Relaxed structures: FeAl

Hydrostatic pressure was applied to FeAl. The atoms and the lattice relaxed at each pressure.

FeAl (Pm-3m), spin-polarized, relaxed in PBE+D2 (Quantum ESPRESSO):
{"group": "Pm-3m", "cell": {"a": 2.846}, "sites": [["Al", "1a", 0, 0, 0], ["Fe", "1b", 0.5, 0.5, 0.5]]}

FeAl (Pm-3m), at 2.5 GPa, spin-polarized, relaxed in PBEsol (VASP):
{"group": "Pm-3m", "cell": {"a": 2.834}, "sites": [["Al", "1a", 0, 0, 0], ["Fe", "1b", 0.5, 0.5, 0.5]]}

FeAl (Pm-3m), at 2.5 GPa, spin-polarized, relaxed in PBE+D2 (Quantum ESPRESSO):
{"group": "Pm-3m", "cell": {"a": 2.832}, "sites": [["Al", "1a", 0, 0, 0], ["Fe", "1b", 0.5, 0.5, 0.5]]}

FeAl (Pm-3m), at 5 GPa, spin-polarized, relaxed in PBEsol (VASP):
{"group": "Pm-3m", "cell": {"a": 2.822}, "sites": [["Al", "1a", 0, 0, 0], ["Fe", "1b", 0.5, 0.5, 0.5]]}

FeAl (Pm-3m), at 5 GPa, spin-polarized, relaxed in PBE+D2 (Quantum ESPRESSO):
{"group": "Pm-3m", "cell": {"a": 2.82}, "sites": [["Al", "1a", 0, 0, 0], ["Fe", "1b", 0.5, 0.5, 0.5]]}

FeAl (Pm-3m), at 7.5 GPa, spin-polarized, relaxed in PBEsol (VASP):
{"group": "Pm-3m", "cell": {"a": 2.811}, "sites": [["Al", "1a", 0, 0, 0], ["Fe", "1b", 0.5, 0.5, 0.5]]}

FeAl (Pm-3m), at 7.5 GPa, spin-polarized, relaxed in PBE+D2 (Quantum ESPRESSO):
{"group": "Pm-3m", "cell": {"a": 2.808}, "sites": [["Al", "1a", 0, 0, 0], ["Fe", "1b", 0.5, 0.5, 0.5]]}
